Relaxed structures: Zr3Ag3Sn2

The amount of Al in Zr3Ag3Sn2 was varied, by putting it in place of one Sn atom (next to 8 Ag and 4 Zr) in cells of 32 and 16 atoms. In each cell the atoms and the lattice relaxed.

Al substituting for Sn (next to 8 Ag and 4 Zr) in Zr3Ag3Sn2 (P4mm), 12.5% Al, relaxed in LDA (VASP):
{"group": "I4mm", "cell": {"a": 8.826, "c": 15.728}, "sites": [["Ag", "8c", 0.2466, 0.2466, 0.9949], ["Ag", "8d", 0, 0.2419, 0.8829], ["Ag", "8d", 0, 0.2493, 0.3803], ["Al", "2a", 0, 0, 0.9862], ["Sn", "2a", 0, 0, 0.4883], ["Sn", "4b", 0, 0.5, 0.4861], ["Sn", "8c", 0.2493, 0.2493, 0.753], ["Zr", "2a", 0, 0, 0.2606], ["Zr", "2a", 0, 0, 0.7599], ["Zr", "4b", 0, 0.5, 0.2614], ["Zr", "8d", 0, 0.2475, 0.1207], ["Zr", "8d", 0, 0.2512, 0.6207]]}

Al substituting for Sn (next to 8 Ag and 4 Zr) in Zr3Ag3Sn2 (P4mm), 25% Al, relaxed in LDA (VASP):
{"group": "I4mm", "cell": {"a": 6.221, "c": 15.675}, "sites": [["Ag", "4b", 0, 0.5, 0.1198], ["Ag", "8c", 0.241, 0.241, 0.5081], ["Al", "2a", 0, 0, 0.611], ["Sn", "2a", 0, 0, 0.1097], ["Sn", "4b", 0, 0.5, 0.3782], ["Zr", "2a", 0, 0, 0.3836], ["Zr", "2a", 0, 0, 0.8879], ["Zr", "8c", 0.2468, 0.2468, 0.7448]]}
